Relaxed structures: CrTaS4

Hydrostatic pressure was applied to CrTaS4. The atoms and the lattice relaxed at each pressure.

CrTaS4 (P-6m2), relaxed in optB88-vdW (SIESTA):
{"group": "P-6m2", "cell": {"a": 3.224, "c": 12.12}, "sites": [["Cr", "1a", 0, 0, 0], ["S", "2g", 0, 0, 0.3669], ["S", "2h", "1/3", "2/3", 0.1191], ["Ta", "1d", "1/3", "2/3", 0.5]]}

CrTaS4 (P-6m2), at 0.5 GPa, relaxed in rev-vdW-DF2 (VASP):
{"group": "P-6m2", "cell": {"a": 3.187, "c": 11.95}, "sites": [["Cr", "1a", 0, 0, 0], ["S", "2g", 0, 0, 0.365], ["S", "2h", "1/3", "2/3", 0.1194], ["Ta", "1d", "1/3", "2/3", 0.5]]}

CrTaS4 (P-6m2), at 0.5 GPa, relaxed in optB88-vdW (SIESTA):
{"group": "P-6m2", "cell": {"a": 3.218, "c": 12.022}, "sites": [["Cr", "1a", 0, 0, 0], ["S", "2g", 0, 0, 0.3658], ["S", "2h", "1/3", "2/3", 0.12], ["Ta", "1d", "1/3", "2/3", 0.5]]}

CrTaS4 (P-6m2), at 1 GPa, relaxed in rev-vdW-DF2 (VASP):
{"group": "P-6m2", "cell": {"a": 3.182, "c": 11.869}, "sites": [["Cr", "1a", 0, 0, 0], ["S", "2g", 0, 0, 0.364], ["S", "2h", "1/3", "2/3", 0.1201], ["Ta", "1d", "1/3", "2/3", 0.5]]}

CrTaS4 (P-6m2), at 1 GPa, relaxed in optB88-vdW (SIESTA):
{"group": "P-6m2", "cell": {"a": 3.213, "c": 11.94}, "sites": [["Cr", "1a", 0, 0, 0], ["S", "2g", 0, 0, 0.3648], ["S", "2h", "1/3", "2/3", 0.1208], ["Ta", "1d", "1/3", "2/3", 0.5]]}

CrTaS4 (P-6m2), at 2 GPa, relaxed in rev-vdW-DF2 (VASP):
{"group": "P-6m2", "cell": {"a": 3.172, "c": 11.733}, "sites": [["Cr", "1a", 0, 0, 0], ["S", "2g", 0, 0, 0.3623], ["S", "2h", "1/3", "2/3", 0.1215], ["Ta", "1d", "1/3", "2/3", 0.5]]}

CrTaS4 (P-6m2), at 2 GPa, relaxed in optB88-vdW (SIESTA):
{"group": "P-6m2", "cell": {"a": 3.203, "c": 11.805}, "sites": [["Cr", "1a", 0, 0, 0], ["S", "2g", 0, 0, 0.3632], ["S", "2h", "1/3", "2/3", 0.1221], ["Ta", "1d", "1/3", "2/3", 0.5]]}
